Relaxed structures: Mg3ZnO4

In Mg3ZnO4, every Zn atom was replaced by Cd or Hg. Each began in the structure of Mg3ZnO4, and the atoms and the lattice relaxed within its symmetry.

Mg3ZnO4 (C2/m), relaxed in TM (VASP):
{"group": "C2/m", "cell": {"a": 9.911, "b": 2.99, "c": 5.178, "beta": 100.09}, "sites": [["Mg", "2d", 0, 0.5, 0.5], ["Mg", "4i", 0.2474, 0.5, 0.2485], ["O", "4i", 0.1259, 0, 0.3801], ["O", "4i", 0.1289, 0.5, 0.8711], ["Zn", "2a", 0, 0, 0]]}

Mg3ZnO4 (C2/m), relaxed in LDA (SIESTA):
{"group": "C2/m", "cell": {"a": 9.816, "b": 2.966, "c": 5.129, "beta": 100.01}, "sites": [["Mg", "2d", 0, 0.5, 0.5], ["Mg", "4i", 0.2478, 0.5, 0.2483], ["O", "4i", 0.1257, 0, 0.3784], ["O", "4i", 0.1273, 0.5, 0.8729], ["Zn", "2a", 0, 0, 0]]}

Mg3CdO4 (C2/m), relaxed in TM (VASP):
{"group": "C2/m", "cell": {"a": 10.243, "b": 3.062, "c": 5.368, "beta": 100.18}, "sites": [["Cd", "2a", 0, 0, 0], ["Mg", "2d", 0, 0.5, 0.5], ["Mg", "4i", 0.2478, 0.5, 0.2528], ["O", "4i", 0.1277, 0, 0.3928], ["O", "4i", 0.1395, 0.5, 0.8598]]}

Mg3CdO4 (C2/m), relaxed in LDA (SIESTA):
{"group": "C2/m", "cell": {"a": 10.154, "b": 3.045, "c": 5.315, "beta": 100.18}, "sites": [["Cd", "2a", 0, 0, 0], ["Mg", "2d", 0, 0.5, 0.5], ["Mg", "4i", 0.2481, 0.5, 0.2524], ["O", "4i", 0.1275, 0, 0.3911], ["O", "4i", 0.1379, 0.5, 0.8615]]}

Mg3HgO4 (C2/m), relaxed in TM (VASP):
{"group": "C2/m", "cell": {"a": 10.384, "b": 3.086, "c": 5.444, "beta": 100.99}, "sites": [["Hg", "2a", 0, 0, 0], ["Mg", "2d", 0, 0.5, 0.5], ["Mg", "4i", 0.2457, 0.5, 0.2515], ["O", "4i", 0.1278, 0, 0.3968], ["O", "4i", 0.1454, 0.5, 0.8501]]}

Mg3HgO4 (C2/m), relaxed in LDA (SIESTA):
{"group": "C2/m", "cell": {"a": 10.282, "b": 3.064, "c": 5.379, "beta": 100.84}, "sites": [["Hg", "2a", 0, 0, 0], ["Mg", "2d", 0, 0.5, 0.5], ["Mg", "4i", 0.2455, 0.5, 0.2509], ["O", "4i", 0.1278, 0, 0.3954], ["O", "4i", 0.1437, 0.5, 0.853]]}

Mg3CdO4 (C2/m), held on the lattice of Mg3ZnO4, relaxed in TM (VASP):
{"group": "C2/m", "cell": {"a": 9.911, "b": 2.99, "c": 5.178, "beta": 100.09}, "sites": [["Cd", "2a", 0, 0, 0], ["Mg", "2d", 0, 0.5, 0.5], ["Mg", "4i", 0.2456, 0.5, 0.2519], ["O", "4i", 0.128, 0, 0.3953], ["O", "4i", 0.1407, 0.5, 0.8593]]}

Mg3CdO4 (C2/m), held on the lattice of Mg3ZnO4, relaxed in LDA (SIESTA):
{"group": "C2/m", "cell": {"a": 9.816, "b": 2.966, "c": 5.129, "beta": 100.01}, "sites": [["Cd", "2a", 0, 0, 0], ["Mg", "2d", 0, 0.5, 0.5], ["Mg", "4i", 0.2462, 0.5, 0.252], ["O", "4i", 0.1278, 0, 0.3935], ["O", "4i", 0.1394, 0.5, 0.8607]]}
